Relaxed structures: Bi2InSbTe6

One point defect at a time was put into a sheet of Bi2InSbTe6: Te vacancy (site 5 of 6); Bi vacancy (site 1 of 2). The perfect cell has 20 atoms. Its lattice was held, and the atoms relaxed.

A neutral Te vacancy (site 5 of 6) in a sheet of Bi2InSbTe6, 20-atom cell, relaxed in PBEsol (GPAW):
19
Lattice="-7.3544 -4.2825 0 7.3544 -4.2825 0 0 0 20.4263" pbc="T T F"
Te -5.034 -4.282 6.495
Te -1.25 -6.425 6.619
Te 2.432 -4.282 6.552
Te -1.25 -2.14 6.619
In -2.589 -4.282 8.043
Sb 1.192 -6.408 8.187
In 4.879 -4.282 8.174
Sb 1.192 -2.157 8.187
Te -3.569 -6.384 10.022
Te -3.569 -2.181 10.022
Te -7.342 -4.282 10.092
Te -0.047 -4.282 10.245
Bi 2.467 -4.282 12.001
Bi -1.256 -6.561 12.163
Bi -4.834 -4.282 12.183
Bi -1.256 -2.004 12.163
Te 1.281 -6.387 13.824
Te 1.281 -2.178 13.824
Te -2.353 -4.282 13.874

A neutral Bi vacancy (site 1 of 2) in a sheet of Bi2InSbTe6, 20-atom cell, spin-polarized, relaxed in PBEsol (GPAW):
19
Lattice="-7.3544 -4.2825 0 7.3544 -4.2825 0 0 0 20.4263" pbc="T T F"
Te -1.384 -6.424 6.615
Te 2.217 -4.319 6.602
Te -5.137 -4.246 6.602
Te -1.468 -2.141 6.601
In -2.618 -4.324 8.132
In 4.737 -4.241 8.132
Sb 1.042 -2.141 8.09
Sb 1.012 -6.424 8.413
Te 3.617 -6.424 9.986
Te 3.558 -2.141 10.019
Te -0.219 -4.273 10.194
Te 7.136 -4.292 10.194
Bi -1.338 -6.424 12.032
Bi 2.506 -4.36 12.149
Bi -4.848 -4.205 12.149
Te 5.043 -5.025 13.589
Te -2.312 -3.54 13.589
Te 1.106 -6.424 13.868
Te 3.269 -2.141 14.103
